Na2Mo2O7 (P-1)

Na2Mo2O7 was modelled from Ag2Mo2O7 (P-1) by replacing Ag by Na.

Method
We optimised the atoms and lattice with plane-wave PBEsol, keeping the symmetry. For comparison we relaxed it with the hybrid HSE06 and the machine-learned potential SevenNet-0.

Computing times, on virtual CPUs of a shared AMD EPYC server
Method | k-points | One run
PBEsol | 4×3×3 | 44 s on 1 CPU
PBE0-1/3 | 3×2×2 | 1.8 min on 1 CPU
HSE06 | 3×2×2 | 97 s on 1 CPU
SevenNet-0 | n/a | under 1 s on 1 CPU
One run is the wall time to compute the 22-atom cell from scratch, at fixed geometry with those k-points, plus any analysis of its bands, orbitals and charges, which differs between methods. Semilocal runs correct the energies, forces and stresses of PBE0-1/3 and HSE06 for a coarse k-mesh, and a single run's time leaves them out.

The HSE06 k-mesh is coarse, which can put its gap about 0.05 eV off.

Structure
Triclinic, P-1 (No. 2), with a = 6.117 Å, b = 7.565 Å, c = 7.863 Å, α = 115.8°, β = 102.5°, γ = 92.6°
O 2i (0.099, 0.906, 0.368), 2i (0.053, 0.753, 0.634), 2i (0.261, 0.712, 0.056), 2i (0.278, 0.549, 0.312), 2i (0.331, 0.261, 0.688), 2i (0.252, 0.112, 0.940), 2i (0.545, 0.069, 0.380)
Mo 2i (0.826, 0.007, 0.311), 2i (0.373, 0.761, 0.296)
Na 2i (0.289, 0.226, 0.263), 2i (0.111, 0.500, 0.727)

Properties
Property | PBEsol | HSE06 | SevenNet-0
Band gap (eV) | 3.22 | 4.82 | n/a
Formation energy (eV/atom) | −2.048 | −1.996 | n/a
Volume per atom (Å³) | 14.35 | 14.47 | 15.10
Mean static permittivity | 10.3 | n/a | n/a
Bulk modulus (GPa) | 46 | 41 | 41

In PBEsol the gap is nearly direct; the valence edge is mainly O p; the conduction edge is mainly Mo d. PBE0-1/3 typically makes a semiconductor's gap 1.1 eV too wide. The hybrid PBE0-1/3 in a DFT program disagrees on the band gap, giving 6.41 eV. r2SCAN in a DFT program has no result, as its relaxation didn't settle in 14 steps.

Stability
At 0 K, PBEsol finds no imaginary vibration at the zone centre.